Crystal record: Ta3NbAs4 (C2)

Ta3NbAs4 was built from NbAs (I41md) by replacing 75% of the Nb by Ta in an ordered pattern.

r2SCAN: meta-GGA DFT (VASP), gave the structure
PET-OMAD-S: machine-learned potential, relaxed for itself

Computing times, on virtual CPUs of a shared Intel Xeon server
Method | k-points | One run
r2SCAN (VASP) | 6×6×6 | 5.4 min on 1 CPU
mBEEF (VASP) | 6×6×6 | 5.5 min on 1 CPU
HSE06 (VASP) | 3×3×3 | 8.4 min on 2 CPUs
PET-OMAD-S | n/a | under 1 s on 1 CPU
One run is the wall time to compute the 8-atom cell from scratch, at fixed geometry with those k-points, plus any analysis of its bands, orbitals and charges, which differs between methods.

The thermal expansion is from quasi-harmonic theory to first order, for the perfect crystal. Against 74 measured crystals, r2SCAN's mean coefficient was typically 10% off, and one time in ten 30% or more. PBEsol's was no worse, at 9% and 21%. The phonons were computed in supercells, with k-meshes of their own. The learned potential's expansion is only a rough guide: typically 10% off PBEsol's, and at times a third or more. The heat capacity is that of harmonic phonons and any free electrons at the static lattice, with the work of expansion. Against 65 measured crystals, the heat capacity in r2SCAN or PBEsol was typically 1.5% off, and one time in ten 5% or more.

The crystal is monoclinic (C2). Its primitive cell in POSCAR format:
Ta3NbAs4
1.0
3.4447 3.4498 0
3.4447 -3.4499 0
-1.7223 -1.7249 -5.8682
As Nb Ta
4 1 3
Direct
0.0833 0.5 0.1666
0.5833 0 0.1666
0.5819 0.75 0.6663
0.0844 0.25 0.6663
0.0004 0 0.0008
0.5013 0.5 0.0026
0.9994 0.7495 0.5014
0.502 0.2505 0.5014

Formation energy (eV/atom): r2SCAN gives −0.674, PET-OMAD-S gives −0.637
Volume per atom (Å³): r2SCAN gives 17.43, PET-OMAD-S gives 17.11
Mean linear thermal expansion coefficient at 300 K (10⁻⁶/K): r2SCAN gives 6.12, PET-OMAD-S gives 6.80
Heat capacity at constant pressure at 300 K (J/(K·mol of atoms)): r2SCAN gives 23.3, PET-OMAD-S gives 23.4

It has no band gap in r2SCAN.

At 0 K, r2SCAN finds no imaginary vibration at the zone centre.